Crystal record: NbCo2B4 (Immm)

This crystal was modelled from MoCo2B4 (Immm) by replacing Mo by Nb.

How was it computed?
Structure relaxed by r2SCAN in a DFT program. Relaxed separately: the hybrid HSE06 and PBEsol.

Computing times, on virtual CPUs of a shared AMD EPYC server
Method | k-points | One run
r2SCAN | 13×13×13 | 86 s on 1 CPU
PBEsol | 13×13×13 | 52 s on 1 CPU
r2SCAN+rVV10 | 13×13×13 | 49 s on 1 CPU
HSE06 | 11×11×11 | 34 s on 8 CPUs
One run is the wall time to compute the 7-atom cell from scratch, at fixed geometry with those k-points, plus any analysis of its bands, orbitals and charges, which differs between methods.

The properties listed below are for a state with no moment on Co. The resistivity is only the part that phonons cause in a perfect, ordered crystal, by the Boltzmann equation with harmonic phonons and no thermal expansion. In tests, half of 74 compounds measured 1.1 to 2 times r2SCAN's value, or 1.2 to 2.1 times PBEsol's, in part from their defects. A quarter measured more, carbides often several times as much, and a few about a third less than was computed. The mean over directions is the inverse of the mean conductivity, and is near a polycrystal's value. HSE06 tends to make a metal's bands too wide and its moments too large, so a GGA is often nearer to measurement.

Where are the atoms?
data_NbCo2B4
_symmetry_space_group_name_H-M 'Immm'
_symmetry_Int_Tables_number 71
_cell_length_a 3.032
_cell_length_b 3.121
_cell_length_c 12.396
_cell_angle_alpha 90
_cell_angle_beta 90
_cell_angle_gamma 90
loop_
_atom_site_label
_atom_site_fract_x
_atom_site_fract_y
_atom_site_fract_z
B1 0 0 0.4239
B2 0 0.5 0.1524
Co1 0.5 0 0.1867
Nb1 0 0 0

What does the calculation predict?
Property | Method and value
Formation energy (eV/atom) | r2SCAN gives −0.491, HSE06 gives −0.411, PBEsol gives −0.600
Volume per atom (Å³) | r2SCAN gives 8.38, HSE06 gives 8.24, PBEsol gives 8.29
Resistivity from phonons at 300 K (mean over directions), in μΩ cm | r2SCAN gives 7.91, PBEsol gives 8.13
Bulk modulus (GPa) | PBEsol gives 309

It has no band gap in r2SCAN, and the states at the Fermi level are mainly Co d. It has none in HSE06 either.

What is known of its stability?
At 0 K, r2SCAN finds no imaginary vibration in a supercell of 448 atoms.